Relaxed structures: Zr3Cu2Zn

Hydrostatic pressure was applied to Zr3Cu2Zn. The atoms and the lattice relaxed at each pressure.

Zr3Cu2Zn (Fd-3m), relaxed in rSCAN (VASP):
{"group": "Fd-3m", "origin": 2, "cell": {"a": 11.849}, "sites": [["Cu", "32e", 0.045, 0.045, 0.205], ["Zn", "16c", 0, 0, 0], ["Zr", "48f", 0.0727, 0.375, 0.875]]}

Zr3Cu2Zn (Fd-3m), at 3 GPa, relaxed in PBEsol (Quantum ESPRESSO):
{"group": "Fd-3m", "origin": 2, "cell": {"a": 11.647}, "sites": [["Cu", "32e", 0.0449, 0.0449, 0.2051], ["Zn", "16c", 0, 0, 0], ["Zr", "48f", 0.0718, 0.375, 0.875]]}

Zr3Cu2Zn (Fd-3m), at 6 GPa, relaxed in PBEsol (Quantum ESPRESSO):
{"group": "Fd-3m", "origin": 2, "cell": {"a": 11.569}, "sites": [["Cu", "32e", 0.045, 0.045, 0.205], ["Zn", "16c", 0, 0, 0], ["Zr", "48f", 0.0714, 0.375, 0.875]]}

Zr3Cu2Zn (Fd-3m), at 9 GPa, relaxed in PBEsol (Quantum ESPRESSO):
{"group": "Fd-3m", "origin": 2, "cell": {"a": 11.49}, "sites": [["Cu", "32e", 0.0451, 0.0451, 0.2049], ["Zn", "16c", 0, 0, 0], ["Zr", "48f", 0.0711, 0.375, 0.875]]}

Zr3Cu2Zn (Fd-3m), at 9 GPa, relaxed in rSCAN (VASP):
{"group": "Fd-3m", "origin": 2, "cell": {"a": 11.592}, "sites": [["Cu", "32e", 0.045, 0.045, 0.205], ["Zn", "16c", 0, 0, 0], ["Zr", "48f", 0.0715, 0.375, 0.875]]}
